Computed properties of VMoSe2 (P-3m1)

The starting structure is that of VSe (P6_3/mmc), with 1/2 of the V replaced by Mo in one ordered arrangement.

Method
The geometry is from PBE (VASP, 520 eV cutoff) under symmetry constraints. Single-point runs followed with r2SCAN (VASP). Values from the machine-learned potential MACE-MPA-0 follow a separate relaxation.

Computing times, on virtual CPUs of a shared server
Method | k-points | One run
PBE (VASP) | 13×13×6 | 95 s on 1 CPU
r2SCAN (VASP) | 13×13×6 | 5.9 min on 1 CPU
MACE-MPA-0 | n/a | under 1 s on 1 CPU
One run is the wall time to compute the 4-atom cell from scratch, at fixed geometry with those k-points, plus any analysis of its bands, orbitals and charges, which differs between methods.

A machine-learned potential finds that this structure, once disturbed, distorts and gains at least 77 meV per atom. The density of states is a broadened average over interpolated bands, and can be 20% or more from the value at the Fermi level itself. The properties listed below are for a state without spin. A further run found that under PBE a magnetic state lies lower, so the missing moment comes from the set-up and isn't that functional's prediction. The Fermi velocity is from interpolated bands, which at times puts it 10 to 20% too low.

Structure
data_VMoSe2
_symmetry_space_group_name_H-M 'P-3m1'
_symmetry_Int_Tables_number 164
_cell_length_a 3.37
_cell_length_b 3.37
_cell_length_c 6.634
_cell_angle_alpha 90
_cell_angle_beta 90
_cell_angle_gamma 120
loop_
_atom_site_label
_atom_site_fract_x
_atom_site_fract_y
_atom_site_fract_z
V1 0 0 0
Se1 0.3333 0.6667 0.2393
Mo1 0 0 0.5

Stability
At 0 K, MACE-MPA-0 finds it unstable, with imaginary vibration in a supercell of 16 atoms (down to 174i cm⁻¹).

Properties
Property | PBE | MACE-MPA-0 | r2SCAN
Formation energy (eV/atom) | −0.211 | −0.192 | n/a
Volume per atom (Å³) | 16.31 | 16.38 | n/a
Bulk modulus (GPa) | n/a | 80 | n/a
Density of states at E_F (states/eV per atom) | 0.92 | n/a | 0.84
Mean Fermi velocity (10⁵ m/s) | 3.7 | n/a | 4.0

It has no band gap in PBE, and the states at the Fermi level are mainly V d and Mo d.